Relaxed structures: Ga3AlP2As2

Hydrostatic pressure was applied to Ga3AlP2As2. The atoms and the lattice relaxed at each pressure.

Ga3AlP2As2 (Pmm2), relaxed in AM05 (VASP):
{"group": "Pmm2", "cell": {"a": 3.935, "b": 3.936, "c": 11.109}, "sites": [["Al", "1d", 0.5, 0.5, 0.7544], ["As", "1b", 0, 0.5, 0.1254], ["As", "1b", 0, 0.5, 0.6245], ["Ga", "1a", 0, 0, 0.495], ["Ga", "1a", 0, 0, 0.9961], ["Ga", "1d", 0.5, 0.5, 0.2546], ["P", "1c", 0.5, 0, 0.3747], ["P", "1c", 0.5, 0, 0.8753]]}

Ga3AlP2As2 (Pmm2), relaxed in r2SCAN+D3(BJ) (our DFT code):
{"group": "Pmm2", "cell": {"a": 3.918, "b": 3.918, "c": 11.063}, "sites": [["Al", "1d", 0.5, 0.5, 0.7541], ["As", "1b", 0, 0.5, 0.1253], ["As", "1b", 0, 0.5, 0.6248], ["Ga", "1a", 0, 0, 0.4953], ["Ga", "1a", 0, 0, 0.9962], ["Ga", "1d", 0.5, 0.5, 0.2544], ["P", "1c", 0.5, 0, 0.3748], ["P", "1c", 0.5, 0, 0.875]]}

Ga3AlP2As2 (Pmm2), relaxed in HSE06 (our DFT code):
{"group": "Pmm2", "cell": {"a": 3.941, "b": 3.941, "c": 11.15}, "sites": [["Al", "1d", 0.5, 0.5, 0.2457], ["As", "1c", 0.5, 0, 0.3748], ["As", "1c", 0.5, 0, 0.8749], ["Ga", "1a", 0, 0, 0.0041], ["Ga", "1a", 0, 0, 0.5044], ["Ga", "1d", 0.5, 0.5, 0.7456], ["P", "1b", 0, 0.5, 0.1254], ["P", "1b", 0, 0.5, 0.625]]}

Ga3AlP2As2 (Pmm2), relaxed in LDA (CP2K):
{"group": "Pmm2", "cell": {"a": 3.902, "b": 3.903, "c": 11.015}, "sites": [["Al", "1d", 0.5, 0.5, 0.7542], ["As", "1b", 0, 0.5, 0.1253], ["As", "1b", 0, 0.5, 0.625], ["Ga", "1a", 0, 0, 0.4952], ["Ga", "1a", 0, 0, 0.9961], ["Ga", "1d", 0.5, 0.5, 0.2546], ["P", "1c", 0.5, 0, 0.3748], ["P", "1c", 0.5, 0, 0.8749]]}

Ga3AlP2As2 (Pmm2), at 0.5 GPa, relaxed in r2SCAN (our DFT code):
{"group": "Pmm2", "cell": {"a": 3.928, "b": 3.928, "c": 11.091}, "sites": [["Al", "1d", 0.5, 0.5, 0.7541], ["As", "1b", 0, 0.5, 0.1253], ["As", "1b", 0, 0.5, 0.6249], ["Ga", "1a", 0, 0, 0.4954], ["Ga", "1a", 0, 0, 0.9962], ["Ga", "1d", 0.5, 0.5, 0.2544], ["P", "1c", 0.5, 0, 0.3748], ["P", "1c", 0.5, 0, 0.8749]]}

Ga3AlP2As2 (Pmm2), at 0.5 GPa, relaxed in PBEsol (our DFT code):
{"group": "Pmm2", "cell": {"a": 3.921, "b": 3.922, "c": 11.067}, "sites": [["Al", "1d", 0.5, 0.5, 0.7543], ["As", "1b", 0, 0.5, 0.1254], ["As", "1b", 0, 0.5, 0.6246], ["Ga", "1a", 0, 0, 0.4951], ["Ga", "1a", 0, 0, 0.9961], ["Ga", "1d", 0.5, 0.5, 0.2546], ["P", "1c", 0.5, 0, 0.3747], ["P", "1c", 0.5, 0, 0.8752]]}

Ga3AlP2As2 (Pmm2), at 0.5 GPa, relaxed in AM05 (VASP):
{"group": "Pmm2", "cell": {"a": 3.926, "b": 3.928, "c": 11.085}, "sites": [["Al", "1d", 0.5, 0.5, 0.7544], ["As", "1b", 0, 0.5, 0.1254], ["As", "1b", 0, 0.5, 0.6245], ["Ga", "1a", 0, 0, 0.495], ["Ga", "1a", 0, 0, 0.9961], ["Ga", "1d", 0.5, 0.5, 0.2546], ["P", "1c", 0.5, 0, 0.3747], ["P", "1c", 0.5, 0, 0.8753]]}

Ga3AlP2As2 (Pmm2), at 0.5 GPa, relaxed in r2SCAN+D3(BJ) (our DFT code):
{"group": "Pmm2", "cell": {"a": 3.91, "b": 3.91, "c": 11.041}, "sites": [["Al", "1d", 0.5, 0.5, 0.7541], ["As", "1b", 0, 0.5, 0.1253], ["As", "1b", 0, 0.5, 0.6248], ["Ga", "1a", 0, 0, 0.4953], ["Ga", "1a", 0, 0, 0.9962], ["Ga", "1d", 0.5, 0.5, 0.2544], ["P", "1c", 0.5, 0, 0.3748], ["P", "1c", 0.5, 0, 0.875]]}

Ga3AlP2As2 (Pmm2), at 0.5 GPa, relaxed in HSE06 (our DFT code):
{"group": "Pmm2", "cell": {"a": 3.933, "b": 3.933, "c": 11.127}, "sites": [["Al", "1d", 0.5, 0.5, 0.7543], ["As", "1b", 0, 0.5, 0.1251], ["As", "1b", 0, 0.5, 0.6252], ["Ga", "1a", 0, 0, 0.4956], ["Ga", "1a", 0, 0, 0.9959], ["Ga", "1d", 0.5, 0.5, 0.2544], ["P", "1c", 0.5, 0, 0.3749], ["P", "1c", 0.5, 0, 0.8746]]}

Ga3AlP2As2 (Pmm2), at 0.5 GPa, relaxed in LDA (CP2K):
{"group": "Pmm2", "cell": {"a": 3.895, "b": 3.896, "c": 10.993}, "sites": [["Al", "1d", 0.5, 0.5, 0.7542], ["As", "1b", 0, 0.5, 0.1253], ["As", "1b", 0, 0.5, 0.625], ["Ga", "1a", 0, 0, 0.4952], ["Ga", "1a", 0, 0, 0.996], ["Ga", "1d", 0.5, 0.5, 0.2546], ["P", "1c", 0.5, 0, 0.3748], ["P", "1c", 0.5, 0, 0.8749]]}

Ga3AlP2As2 (Pmm2), at 1 GPa, relaxed in r2SCAN (our DFT code):
{"group": "Pmm2", "cell": {"a": 3.92, "b": 3.92, "c": 11.069}, "sites": [["Al", "1d", 0.5, 0.5, 0.7541], ["As", "1b", 0, 0.5, 0.1253], ["As", "1b", 0, 0.5, 0.6248], ["Ga", "1a", 0, 0, 0.4953], ["Ga", "1a", 0, 0, 0.9962], ["Ga", "1d", 0.5, 0.5, 0.2544], ["P", "1c", 0.5, 0, 0.3748], ["P", "1c", 0.5, 0, 0.875]]}

Ga3AlP2As2 (Pmm2), at 1 GPa, relaxed in PBEsol (our DFT code):
{"group": "Pmm2", "cell": {"a": 3.913, "b": 3.914, "c": 11.044}, "sites": [["Al", "1d", 0.5, 0.5, 0.7543], ["As", "1b", 0, 0.5, 0.1254], ["As", "1b", 0, 0.5, 0.6246], ["Ga", "1a", 0, 0, 0.495], ["Ga", "1a", 0, 0, 0.9961], ["Ga", "1d", 0.5, 0.5, 0.2546], ["P", "1c", 0.5, 0, 0.3747], ["P", "1c", 0.5, 0, 0.8752]]}

Ga3AlP2As2 (Pmm2), at 1 GPa, relaxed in AM05 (VASP):
{"group": "Pmm2", "cell": {"a": 3.918, "b": 3.919, "c": 11.061}, "sites": [["Al", "1d", 0.5, 0.5, 0.7545], ["As", "1b", 0, 0.5, 0.1254], ["As", "1b", 0, 0.5, 0.6244], ["Ga", "1a", 0, 0, 0.4949], ["Ga", "1a", 0, 0, 0.9961], ["Ga", "1d", 0.5, 0.5, 0.2546], ["P", "1c", 0.5, 0, 0.3747], ["P", "1c", 0.5, 0, 0.8754]]}

Ga3AlP2As2 (Pmm2), at 1 GPa, relaxed in r2SCAN+D3(BJ) (our DFT code):
{"group": "Pmm2", "cell": {"a": 3.902, "b": 3.903, "c": 11.019}, "sites": [["Al", "1d", 0.5, 0.5, 0.7542], ["As", "1b", 0, 0.5, 0.1253], ["As", "1b", 0, 0.5, 0.6248], ["Ga", "1a", 0, 0, 0.4953], ["Ga", "1a", 0, 0, 0.9962], ["Ga", "1d", 0.5, 0.5, 0.2544], ["P", "1c", 0.5, 0, 0.3748], ["P", "1c", 0.5, 0, 0.875]]}

Ga3AlP2As2 (Pmm2), at 1 GPa, relaxed in HSE06 (our DFT code):
{"group": "Pmm2", "cell": {"a": 3.925, "b": 3.925, "c": 11.105}, "sites": [["Al", "1d", 0.5, 0.5, 0.7543], ["As", "1b", 0, 0.5, 0.1251], ["As", "1b", 0, 0.5, 0.6252], ["Ga", "1a", 0, 0, 0.4956], ["Ga", "1a", 0, 0, 0.9959], ["Ga", "1d", 0.5, 0.5, 0.2544], ["P", "1c", 0.5, 0, 0.3749], ["P", "1c", 0.5, 0, 0.8746]]}

Ga3AlP2As2 (Pmm2), at 1 GPa, relaxed in LDA (CP2K):
{"group": "Pmm2", "cell": {"a": 3.887, "b": 3.888, "c": 10.971}, "sites": [["Al", "1d", 0.5, 0.5, 0.7542], ["As", "1b", 0, 0.5, 0.1253], ["As", "1b", 0, 0.5, 0.625], ["Ga", "1a", 0, 0, 0.4952], ["Ga", "1a", 0, 0, 0.996], ["Ga", "1d", 0.5, 0.5, 0.2546], ["P", "1c", 0.5, 0, 0.3748], ["P", "1c", 0.5, 0, 0.8749]]}

Ga3AlP2As2 (Pmm2), at 1.5 GPa, relaxed in r2SCAN (our DFT code):
{"group": "Pmm2", "cell": {"a": 3.912, "b": 3.913, "c": 11.047}, "sites": [["Al", "1d", 0.5, 0.5, 0.7541], ["As", "1b", 0, 0.5, 0.1253], ["As", "1b", 0, 0.5, 0.6248], ["Ga", "1a", 0, 0, 0.4953], ["Ga", "1a", 0, 0, 0.9962], ["Ga", "1d", 0.5, 0.5, 0.2544], ["P", "1c", 0.5, 0, 0.3748], ["P", "1c", 0.5, 0, 0.875]]}

Ga3AlP2As2 (Pmm2), at 1.5 GPa, relaxed in PBEsol (our DFT code):
{"group": "Pmm2", "cell": {"a": 3.905, "b": 3.906, "c": 11.022}, "sites": [["Al", "1d", 0.5, 0.5, 0.7543], ["As", "1b", 0, 0.5, 0.1254], ["As", "1b", 0, 0.5, 0.6245], ["Ga", "1a", 0, 0, 0.495], ["Ga", "1a", 0, 0, 0.9961], ["Ga", "1d", 0.5, 0.5, 0.2546], ["P", "1c", 0.5, 0, 0.3747], ["P", "1c", 0.5, 0, 0.8753]]}

Ga3AlP2As2 (Pmm2), at 1.5 GPa, relaxed in AM05 (VASP):
{"group": "Pmm2", "cell": {"a": 3.91, "b": 3.911, "c": 11.038}, "sites": [["Al", "1d", 0.5, 0.5, 0.7545], ["As", "1b", 0, 0.5, 0.1254], ["As", "1b", 0, 0.5, 0.6244], ["Ga", "1a", 0, 0, 0.4949], ["Ga", "1a", 0, 0, 0.9961], ["Ga", "1d", 0.5, 0.5, 0.2547], ["P", "1c", 0.5, 0, 0.3747], ["P", "1c", 0.5, 0, 0.8754]]}

Ga3AlP2As2 (Pmm2), at 1.5 GPa, relaxed in r2SCAN+D3(BJ) (our DFT code):
{"group": "Pmm2", "cell": {"a": 3.895, "b": 3.896, "c": 10.999}, "sites": [["Al", "1d", 0.5, 0.5, 0.7542], ["As", "1b", 0, 0.5, 0.1253], ["As", "1b", 0, 0.5, 0.6248], ["Ga", "1a", 0, 0, 0.4953], ["Ga", "1a", 0, 0, 0.9962], ["Ga", "1d", 0.5, 0.5, 0.2545], ["P", "1c", 0.5, 0, 0.3748], ["P", "1c", 0.5, 0, 0.875]]}

Ga3AlP2As2 (Pmm2), at 1.5 GPa, relaxed in HSE06 (our DFT code):
{"group": "Pmm2", "cell": {"a": 3.918, "b": 3.918, "c": 11.084}, "sites": [["Al", "1d", 0.5, 0.5, 0.7543], ["As", "1b", 0, 0.5, 0.1251], ["As", "1b", 0, 0.5, 0.6252], ["Ga", "1a", 0, 0, 0.4956], ["Ga", "1a", 0, 0, 0.9959], ["Ga", "1d", 0.5, 0.5, 0.2544], ["P", "1c", 0.5, 0, 0.3749], ["P", "1c", 0.5, 0, 0.8746]]}

Ga3AlP2As2 (Pmm2), at 1.5 GPa, relaxed in LDA (CP2K):
{"group": "Pmm2", "cell": {"a": 3.879, "b": 3.881, "c": 10.949}, "sites": [["Al", "1d", 0.5, 0.5, 0.7542], ["As", "1b", 0, 0.5, 0.1253], ["As", "1b", 0, 0.5, 0.625], ["Ga", "1a", 0, 0, 0.4952], ["Ga", "1a", 0, 0, 0.996], ["Ga", "1d", 0.5, 0.5, 0.2546], ["P", "1c", 0.5, 0, 0.3748], ["P", "1c", 0.5, 0, 0.8749]]}
